Relaxed structures: Nb4V2C3

In Nb4V2C3, every V atom was replaced by Zr, Hf, Ta or W. Each began in the structure of Nb4V2C3, and the atoms and the lattice relaxed within its symmetry.

Nb4Zr2C3 (C2/m), relaxed in PBE:
{"group": "C2/m", "cell": {"a": 16.739, "b": 3.169, "c": 5.105, "beta": 91.84}, "sites": [["C", "2b", 0, 0.5, 0], ["C", "4i", 0.161, 0, 0.0093], ["Nb", "4i", 0.0525, 0, 0.7553], ["Nb", "4i", 0.1105, 0.5, 0.2468], ["Zr", "4i", 0.2179, 0.5, 0.7522]]}

Nb4Hf2C3 (C2/m), relaxed in r2SCAN:
{"group": "C2/m", "cell": {"a": 16.59, "b": 3.163, "c": 5.068, "beta": 91.28}, "sites": [["C", "2b", 0, 0.5, 0], ["C", "4i", 0.1621, 0, 0.0061], ["Hf", "4i", 0.2193, 0.5, 0.7506], ["Nb", "4i", 0.0539, 0, 0.7539], ["Nb", "4i", 0.1113, 0.5, 0.2489]]}

Nb4Hf2C3 (C2/m), relaxed in PBE:
{"group": "C2/m", "cell": {"a": 16.621, "b": 3.165, "c": 5.08, "beta": 91.48}, "sites": [["C", "2b", 0, 0.5, 0], ["C", "4i", 0.1623, 0, 0.0066], ["Hf", "4i", 0.2189, 0.5, 0.7505], ["Nb", "4i", 0.0535, 0, 0.755], ["Nb", "4i", 0.1113, 0.5, 0.2476]]}

Nb4Ta2C3 (C2/m), relaxed in r2SCAN:
{"group": "C2/m", "cell": {"a": 16.247, "b": 3.127, "c": 4.966, "beta": 90.02}, "sites": [["C", "2b", 0, 0.5, 0], ["C", "4i", 0.1678, 0, 0.9986], ["Nb", "4i", 0.0557, 0, 0.7499], ["Nb", "4i", 0.1115, 0.5, 0.2506], ["Ta", "4i", 0.2224, 0.5, 0.7467]]}

Nb4W2C3 (C2/m), relaxed in PBE:
{"group": "C2/m", "cell": {"a": 16.215, "b": 3.109, "c": 4.856, "beta": 90.16}, "sites": [["C", "2b", 0, 0.5, 0], ["C", "4i", 0.1689, 0, 0.9926], ["Nb", "4i", 0.0559, 0, 0.7475], ["Nb", "4i", 0.1142, 0.5, 0.2475], ["W", "4i", 0.2233, 0.5, 0.7506]]}

Nb4Zr2C3 (C2/m), held on the lattice of Nb4V2C3, relaxed in r2SCAN:
{"group": "C2/m", "cell": {"a": 15.865, "b": 3.058, "c": 4.863, "beta": 90.83}, "sites": [["C", "2b", 0, 0.5, 0], ["C", "4i", 0.1622, 0, 0.0064], ["Nb", "4i", 0.0536, 0, 0.7429], ["Nb", "4i", 0.1098, 0.5, 0.2549], ["Zr", "4i", 0.22, 0.5, 0.7411]]}

Nb4Zr2C3 (C2/m), held on the lattice of Nb4V2C3, relaxed in PBE:
{"group": "C2/m", "cell": {"a": 15.905, "b": 3.064, "c": 4.874, "beta": 90.97}, "sites": [["C", "2b", 0, 0.5, 0], ["C", "4i", 0.1624, 0, 0.007], ["Nb", "4i", 0.0534, 0, 0.7444], ["Nb", "4i", 0.1099, 0.5, 0.2546], ["Zr", "4i", 0.2197, 0.5, 0.742]]}
